LaNbGe (P4/nmm)

LaNbGe was derived from LaZrGe (P4/nmm) by replacing Zr by Nb.

Structure relaxed by r2SCAN in a DFT program. Relaxed separately: the hybrid HSE06.

Computing times, on virtual CPUs of a shared Intel Xeon server
Method | k-points | One run
r2SCAN | 9×9×5 | 65 s on 1 CPU
r2SCAN+SOC | 9×9×5 | 2.3 min on 2 CPUs
HSE06 | 7×7×4 | 71 s on 4 CPUs
One run is the wall time to compute the 6-atom cell from scratch, at fixed geometry with those k-points, plus any analysis of its bands, orbitals and charges, which differs between methods.

The plasma energy is the unscreened one, from the bands' slopes on the Fermi surface, which was sampled on a fine grid of its own, and not on the k-mesh. It is not the plasmon's energy, which is shifted by transitions between bands. Among metals that have been measured, Drude fits to optical data mostly come within 10% of such values for simple and noble metals. They are up to about 40% lower for transition metals and their compounds, and lower still for strongly correlated ones. The mean over directions is a root mean square. The product ρλ of resistivity and mean free path follows from the Fermi surface alone, which was sampled on a fine grid of its own, and not on the k-mesh. It assumes one mean free path λ for all electrons, and gives neither ρ nor λ by itself. The smaller it is, the less resistivity a thin film's or wire's surfaces add. As a guide to real films it is rough: among metals that have been measured, fits to resistivity against thickness match it for some, and are larger for most, at times tenfold. The mean over directions is a harmonic one, and can be far from the value in any one direction: here the values in the basal plane and along c differ by a factor of up to 1.9. HSE06 tends to make a metal's bands too wide and its moments too large, so a GGA is often nearer to measurement.

Property | Method and value
Formation energy (eV/atom) | r2SCAN gives −0.639, HSE06 gives −0.672
Volume per atom (Å³) | r2SCAN gives 23.60, HSE06 gives 23.53
Drude plasma energy (mean over directions), in eV | r2SCAN gives 2.76
Resistivity times mean free path, ρλ (mean over directions), in 10⁻¹⁶ Ω m² | r2SCAN gives 21.7

It has no band gap in r2SCAN, and the states at the Fermi level are mainly La d and Nb d. It has none in HSE06 either.

At 0 K, PBEsol in a DFT program finds an imaginary vibration in a supercell of 108 atoms, which may only come from too few k-points, though HSE06 finds no imaginary vibration at the zone centre.

Tetragonal, P4/nmm (No. 129, origin choice 1), with a = 4.090 Å, c = 8.465 Å
Ge 2c (0, 1/2, 0.219)
Nb 2a (0, 0, 0)
La 2c (1/2, 0, 0.351)